Relaxed structures: In3Al4P4As3

In In3Al4P4As3, every Al atom was replaced by B or Ga. Each began in the structure of In3Al4P4As3, and the atoms and the lattice relaxed within its symmetry.

In3Al4P4As3 (R3m), relaxed in r2SCAN+rVV10 (our DFT code):
{"group": "R3m", "cell": {"a": 4.041, "c": 69.842}, "sites": [["Al", "3a", 0, 0, 0.0024], ["Al", "3a", 0, 0, 0.1429], ["Al", "3a", 0, 0, 0.7132], ["Al", "3a", 0, 0, 0.8537], ["As", "3a", 0, 0, 0.6074], ["As", "3a", 0, 0, 0.748], ["As", "3a", 0, 0, 0.8886], ["In", "3a", 0, 0, 0.2891], ["In", "3a", 0, 0, 0.4296], ["In", "3a", 0, 0, 0.5702], ["P", "3a", 0, 0, 0.0364], ["P", "3a", 0, 0, 0.1769], ["P", "3a", 0, 0, 0.3256], ["P", "3a", 0, 0, 0.4661]]}

In3Al4P4As3 (R3m), relaxed in mBEEF (VASP):
{"group": "R3m", "cell": {"a": 4.048, "c": 69.898}, "sites": [["Al", "3a", 0, 0, 0.0025], ["Al", "3a", 0, 0, 0.1429], ["Al", "3a", 0, 0, 0.7132], ["Al", "3a", 0, 0, 0.8536], ["As", "3a", 0, 0, 0.6075], ["As", "3a", 0, 0, 0.7481], ["As", "3a", 0, 0, 0.8885], ["In", "3a", 0, 0, 0.2891], ["In", "3a", 0, 0, 0.4296], ["In", "3a", 0, 0, 0.5699], ["P", "3a", 0, 0, 0.0364], ["P", "3a", 0, 0, 0.1769], ["P", "3a", 0, 0, 0.3257], ["P", "3a", 0, 0, 0.4661]]}

In3Al4P4As3 (R3m), relaxed in HSE12s (our DFT code):
{"group": "R3m", "cell": {"a": 4.048, "c": 69.882}, "sites": [["Al", "3a", 0, 0, 0.1463], ["Al", "3a", 0, 0, 0.2868], ["Al", "3a", 0, 0, 0.8571], ["Al", "3a", 0, 0, 0.9976], ["As", "3a", 0, 0, 0.1114], ["As", "3a", 0, 0, 0.2519], ["As", "3a", 0, 0, 0.3925], ["In", "3a", 0, 0, 0.4299], ["In", "3a", 0, 0, 0.5704], ["In", "3a", 0, 0, 0.711], ["P", "3a", 0, 0, 0.5339], ["P", "3a", 0, 0, 0.6744], ["P", "3a", 0, 0, 0.8231], ["P", "3a", 0, 0, 0.9637]]}

In3Al4P4As3 (R3m), relaxed in LDA (SIESTA):
{"group": "R3m", "cell": {"a": 4.032, "c": 69.5}, "sites": [["Al", "3a", 0, 0, 0.0023], ["Al", "3a", 0, 0, 0.1428], ["Al", "3a", 0, 0, 0.7131], ["Al", "3a", 0, 0, 0.8536], ["As", "3a", 0, 0, 0.6075], ["As", "3a", 0, 0, 0.7481], ["As", "3a", 0, 0, 0.8886], ["In", "3a", 0, 0, 0.2891], ["In", "3a", 0, 0, 0.4297], ["In", "3a", 0, 0, 0.5702], ["P", "3a", 0, 0, 0.0364], ["P", "3a", 0, 0, 0.1769], ["P", "3a", 0, 0, 0.3256], ["P", "3a", 0, 0, 0.4662]]}

In3B4P4As3 (R3m), unstable to distortion according to a learned potential, relaxed in r2SCAN (our DFT code):
{"group": "R3m", "cell": {"a": 3.135, "c": 86.629}, "sites": [["As", "3a", 0, 0, 0.1336], ["As", "3a", 0, 0, 0.2662], ["As", "3a", 0, 0, 0.3951], ["B", "3a", 0, 0, 0.1574], ["B", "3a", 0, 0, 0.29], ["B", "3a", 0, 0, 0.8545], ["B", "3a", 0, 0, 0.9872], ["In", "3a", 0, 0, 0.4272], ["In", "3a", 0, 0, 0.5596], ["In", "3a", 0, 0, 0.6925], ["P", "3a", 0, 0, 0.5289], ["P", "3a", 0, 0, 0.6615], ["P", "3a", 0, 0, 0.8318], ["P", "3a", 0, 0, 0.9645]]}

In3B4P4As3 (R3m), unstable to distortion according to a learned potential, relaxed in PBEsol (our DFT code):
{"group": "R3m", "cell": {"a": 3.132, "c": 83.293}, "sites": [["As", "3a", 0, 0, 0.1315], ["As", "3a", 0, 0, 0.2653], ["As", "3a", 0, 0, 0.3937], ["B", "3a", 0, 0, 0.1563], ["B", "3a", 0, 0, 0.2901], ["B", "3a", 0, 0, 0.8545], ["B", "3a", 0, 0, 0.9883], ["In", "3a", 0, 0, 0.4276], ["In", "3a", 0, 0, 0.5609], ["In", "3a", 0, 0, 0.695], ["P", "3a", 0, 0, 0.5289], ["P", "3a", 0, 0, 0.6625], ["P", "3a", 0, 0, 0.8309], ["P", "3a", 0, 0, 0.9645]]}

In3B4P4As3 (R3m), unstable to distortion according to a learned potential, relaxed in HSE06 (our DFT code):
{"group": "R3m", "cell": {"a": 3.129, "c": 85.868}, "sites": [["As", "3a", 0, 0, 0.6051], ["As", "3a", 0, 0, 0.7341], ["As", "3a", 0, 0, 0.8665], ["B", "3a", 0, 0, 0.0128], ["B", "3a", 0, 0, 0.1453], ["B", "3a", 0, 0, 0.71], ["B", "3a", 0, 0, 0.8425], ["In", "3a", 0, 0, 0.3075], ["In", "3a", 0, 0, 0.4402], ["In", "3a", 0, 0, 0.5728], ["P", "3a", 0, 0, 0.0357], ["P", "3a", 0, 0, 0.1681], ["P", "3a", 0, 0, 0.3385], ["P", "3a", 0, 0, 0.471]]}

In3B4P4As3 (R3m), unstable to distortion according to a learned potential, relaxed in HSE12s (our DFT code):
{"group": "R3m", "cell": {"a": 3.126, "c": 85.906}, "sites": [["As", "3a", 0, 0, 0.605], ["As", "3a", 0, 0, 0.734], ["As", "3a", 0, 0, 0.8665], ["B", "3a", 0, 0, 0.0128], ["B", "3a", 0, 0, 0.1453], ["B", "3a", 0, 0, 0.71], ["B", "3a", 0, 0, 0.8425], ["In", "3a", 0, 0, 0.3076], ["In", "3a", 0, 0, 0.4403], ["In", "3a", 0, 0, 0.5728], ["P", "3a", 0, 0, 0.0356], ["P", "3a", 0, 0, 0.1681], ["P", "3a", 0, 0, 0.3386], ["P", "3a", 0, 0, 0.471]]}

In3Ga4P4As3 (R3m), relaxed in r2SCAN (our DFT code):
{"group": "R3m", "cell": {"a": 4.047, "c": 70.053}, "sites": [["As", "3a", 0, 0, 0.1114], ["As", "3a", 0, 0, 0.252], ["As", "3a", 0, 0, 0.3926], ["Ga", "3a", 0, 0, 0.1463], ["Ga", "3a", 0, 0, 0.2868], ["Ga", "3a", 0, 0, 0.857], ["Ga", "3a", 0, 0, 0.9975], ["In", "3a", 0, 0, 0.4299], ["In", "3a", 0, 0, 0.5704], ["In", "3a", 0, 0, 0.7109], ["P", "3a", 0, 0, 0.534], ["P", "3a", 0, 0, 0.6745], ["P", "3a", 0, 0, 0.8232], ["P", "3a", 0, 0, 0.9637]]}

In3Ga4P4As3 (R3m), relaxed in PBEsol (our DFT code):
{"group": "R3m", "cell": {"a": 4.034, "c": 69.842}, "sites": [["As", "3a", 0, 0, 0.6074], ["As", "3a", 0, 0, 0.748], ["As", "3a", 0, 0, 0.8885], ["Ga", "3a", 0, 0, 0.0025], ["Ga", "3a", 0, 0, 0.1429], ["Ga", "3a", 0, 0, 0.7132], ["Ga", "3a", 0, 0, 0.8536], ["In", "3a", 0, 0, 0.2892], ["In", "3a", 0, 0, 0.4297], ["In", "3a", 0, 0, 0.5702], ["P", "3a", 0, 0, 0.0363], ["P", "3a", 0, 0, 0.1768], ["P", "3a", 0, 0, 0.3256], ["P", "3a", 0, 0, 0.466]]}

In3Ga4P4As3 (R3m), relaxed in r2SCAN+rVV10 (our DFT code):
{"group": "R3m", "cell": {"a": 4.031, "c": 69.835}, "sites": [["As", "3a", 0, 0, 0.1115], ["As", "3a", 0, 0, 0.252], ["As", "3a", 0, 0, 0.3926], ["Ga", "3a", 0, 0, 0.1463], ["Ga", "3a", 0, 0, 0.2868], ["Ga", "3a", 0, 0, 0.857], ["Ga", "3a", 0, 0, 0.9975], ["In", "3a", 0, 0, 0.4299], ["In", "3a", 0, 0, 0.5704], ["In", "3a", 0, 0, 0.7109], ["P", "3a", 0, 0, 0.534], ["P", "3a", 0, 0, 0.6745], ["P", "3a", 0, 0, 0.8232], ["P", "3a", 0, 0, 0.9637]]}

In3Ga4P4As3 (R3m), relaxed in HSE06 (our DFT code):
{"group": "R3m", "cell": {"a": 4.052, "c": 70.088}, "sites": [["As", "3a", 0, 0, 0.1113], ["As", "3a", 0, 0, 0.2519], ["As", "3a", 0, 0, 0.3925], ["Ga", "3a", 0, 0, 0.1462], ["Ga", "3a", 0, 0, 0.2868], ["Ga", "3a", 0, 0, 0.857], ["Ga", "3a", 0, 0, 0.9976], ["In", "3a", 0, 0, 0.4298], ["In", "3a", 0, 0, 0.5704], ["In", "3a", 0, 0, 0.711], ["P", "3a", 0, 0, 0.534], ["P", "3a", 0, 0, 0.6746], ["P", "3a", 0, 0, 0.8232], ["P", "3a", 0, 0, 0.9637]]}

In3Ga4P4As3 (R3m), relaxed in HSE12s (our DFT code):
{"group": "R3m", "cell": {"a": 4.048, "c": 70.003}, "sites": [["As", "3a", 0, 0, 0.1113], ["As", "3a", 0, 0, 0.2519], ["As", "3a", 0, 0, 0.3925], ["Ga", "3a", 0, 0, 0.1462], ["Ga", "3a", 0, 0, 0.2868], ["Ga", "3a", 0, 0, 0.857], ["Ga", "3a", 0, 0, 0.9976], ["In", "3a", 0, 0, 0.4298], ["In", "3a", 0, 0, 0.5704], ["In", "3a", 0, 0, 0.711], ["P", "3a", 0, 0, 0.534], ["P", "3a", 0, 0, 0.6746], ["P", "3a", 0, 0, 0.8231], ["P", "3a", 0, 0, 0.9637]]}

In3Ga4P4As3 (R3m), relaxed in LDA (SIESTA):
{"group": "R3m", "cell": {"a": 4.023, "c": 69.554}, "sites": [["As", "3a", 0, 0, 0.1114], ["As", "3a", 0, 0, 0.2519], ["As", "3a", 0, 0, 0.3925], ["Ga", "3a", 0, 0, 0.1464], ["Ga", "3a", 0, 0, 0.2869], ["Ga", "3a", 0, 0, 0.8571], ["Ga", "3a", 0, 0, 0.9976], ["In", "3a", 0, 0, 0.4298], ["In", "3a", 0, 0, 0.5703], ["In", "3a", 0, 0, 0.7109], ["P", "3a", 0, 0, 0.534], ["P", "3a", 0, 0, 0.6745], ["P", "3a", 0, 0, 0.8232], ["P", "3a", 0, 0, 0.9637]]}

In3Ga4P4As3 (R3m), held on the lattice of In3Al4P4As3, relaxed in r2SCAN (our DFT code):
{"group": "R3m", "cell": {"a": 4.053, "c": 70.026}, "sites": [["As", "3a", 0, 0, 0.1114], ["As", "3a", 0, 0, 0.2519], ["As", "3a", 0, 0, 0.3926], ["Ga", "3a", 0, 0, 0.1463], ["Ga", "3a", 0, 0, 0.2868], ["Ga", "3a", 0, 0, 0.857], ["Ga", "3a", 0, 0, 0.9975], ["In", "3a", 0, 0, 0.4299], ["In", "3a", 0, 0, 0.5704], ["In", "3a", 0, 0, 0.7109], ["P", "3a", 0, 0, 0.534], ["P", "3a", 0, 0, 0.6745], ["P", "3a", 0, 0, 0.8232], ["P", "3a", 0, 0, 0.9637]]}

In3Ga4P4As3 (R3m), held on the lattice of In3Al4P4As3, relaxed in PBEsol (our DFT code):
{"group": "R3m", "cell": {"a": 4.044, "c": 69.778}, "sites": [["As", "3a", 0, 0, 0.1114], ["As", "3a", 0, 0, 0.2519], ["As", "3a", 0, 0, 0.3925], ["Ga", "3a", 0, 0, 0.1464], ["Ga", "3a", 0, 0, 0.2869], ["Ga", "3a", 0, 0, 0.8571], ["Ga", "3a", 0, 0, 0.9975], ["In", "3a", 0, 0, 0.4299], ["In", "3a", 0, 0, 0.5704], ["In", "3a", 0, 0, 0.7108], ["P", "3a", 0, 0, 0.534], ["P", "3a", 0, 0, 0.6744], ["P", "3a", 0, 0, 0.8232], ["P", "3a", 0, 0, 0.9637]]}

In3Ga4P4As3 (R3m), held on the lattice of In3Al4P4As3, relaxed in HSE06 (our DFT code):
{"group": "R3m", "cell": {"a": 4.052, "c": 69.971}, "sites": [["As", "3a", 0, 0, 0.1113], ["As", "3a", 0, 0, 0.2519], ["As", "3a", 0, 0, 0.3925], ["Ga", "3a", 0, 0, 0.1462], ["Ga", "3a", 0, 0, 0.2868], ["Ga", "3a", 0, 0, 0.857], ["Ga", "3a", 0, 0, 0.9976], ["In", "3a", 0, 0, 0.4298], ["In", "3a", 0, 0, 0.5704], ["In", "3a", 0, 0, 0.711], ["P", "3a", 0, 0, 0.534], ["P", "3a", 0, 0, 0.6746], ["P", "3a", 0, 0, 0.8231], ["P", "3a", 0, 0, 0.9637]]}

In3Ga4P4As3 (R3m), held on the lattice of In3Al4P4As3, relaxed in HSE12s (our DFT code):
{"group": "R3m", "cell": {"a": 4.048, "c": 69.882}, "sites": [["As", "3a", 0, 0, 0.6075], ["As", "3a", 0, 0, 0.7481], ["As", "3a", 0, 0, 0.8887], ["Ga", "3a", 0, 0, 0.0024], ["Ga", "3a", 0, 0, 0.143], ["Ga", "3a", 0, 0, 0.7132], ["Ga", "3a", 0, 0, 0.8538], ["In", "3a", 0, 0, 0.289], ["In", "3a", 0, 0, 0.4296], ["In", "3a", 0, 0, 0.5702], ["P", "3a", 0, 0, 0.0363], ["P", "3a", 0, 0, 0.1769], ["P", "3a", 0, 0, 0.3254], ["P", "3a", 0, 0, 0.466]]}
